RbCoF6 (R-3m)

RbCoF6 was built from KIrF6 (R-3) by replacing K by Rb, then replacing Ir by Co.

Structure relaxed by r2SCAN in our DFT code. Relaxed separately: the hybrid HSE06 (VASP), PBEsol (our DFT code) and the machine-learned potential PET-OMat-S.

Computing times, on virtual CPUs of a shared AMD EPYC server
Method | k-points | One run
r2SCAN (our DFT code) | 8×8×8 | 90 s on 1 CPU
PBEsol (our DFT code) | 8×8×8 | 46 s on 1 CPU
SCAN+rVV10 (VASP) | 8×8×8 | not given
r2SCAN+rVV10 (our DFT code) | 8×8×8 | 1.7 min on 2 CPUs
HSEsol (our DFT code) | 3×3×3 | 46 s on 1 CPU
HSE06 (VASP) | 3×3×3 | not given
PET-OMat-S | n/a | under 1 s on 1 CPU
One run is the wall time to compute the 8-atom cell from scratch, at fixed geometry with those k-points, plus any analysis of its bands, orbitals and charges, which differs between methods. Semilocal runs correct the energies, forces and stresses of HSEsol (our DFT code) and HSE06 (VASP) for a coarse k-mesh, and a single run's time leaves them out.

The HSE06 k-mesh is coarse, which can put its gap about 0.05 eV off. The density of states is a broadened average over interpolated bands, and can be 20% or more from the value at the Fermi level itself. Bulk RbCoF6 was computed with parallel spins. At its relaxed geometry under PBEsol, the lower of two antiparallel starts ends within 15 meV per magnetic atom, so the true order is left open.

The crystal is trigonal (R-3m). Its primitive cell in extended XYZ format, in Å:
8
Lattice="3.7651 2.1738 2.4528 -3.7651 2.1738 2.4528 0 -4.3476 2.4528" pbc="T T T"
F 0 1.423 4.694
F 0 -1.423 2.664
F -1.232 -0.711 4.694
F 1.232 0.711 2.664
F 1.232 -0.711 4.694
F -1.232 0.711 2.664
Rb 0 0 0
Co 0 0 3.679

At 0 K, r2SCAN finds it unstable, with imaginary vibration at the zone centre (down to 99i cm⁻¹).

Property | r2SCAN | HSE06 | PBEsol | PET-OMat-S
Band gap (eV) | 0.49 | 2.56 | 0.00 | n/a
Formation energy (eV/atom) | −2.088 | −1.847 | −1.888 | n/a
Spin moment per atom (μB) | 0.25 | 0.25 | 0.25 | n/a
Volume per atom (Å³) | 15.06 | 15.97 | 15.27 | 16.51
Bulk modulus (GPa) | n/a | n/a | 16 | n/a
Density of states at E_F (states/eV per atom) | n/a | n/a | 0.89 | n/a

In r2SCAN the valence edge is mainly Co d and F p; the conduction edge is mainly Co d and F p. Local-orbital LDA in the program SIESTA disagrees on the volume per atom, giving 12.72 Å³. PBEsol+DMFT in the program w2dynamics has no result, as its self-consistent loop didn't settle.